Relaxed structures: MoReSe4

In MoReSe4, every Se atom was replaced by S or Te. Each began in the structure of MoReSe4, and the atoms and the lattice relaxed within its symmetry.

MoReS4 (P-6m2), held on the lattice of MoReSe4, relaxed in rev-vdW-DF2 (VASP):
{"group": "P-6m2", "cell": {"a": 3.305, "c": 12.855}, "sites": [["Mo", "1b", 0, 0, 0.5], ["Re", "1c", "1/3", "2/3", 0], ["S", "2g", 0, 0, 0.1136], ["S", "2h", "1/3", "2/3", 0.3813]]}
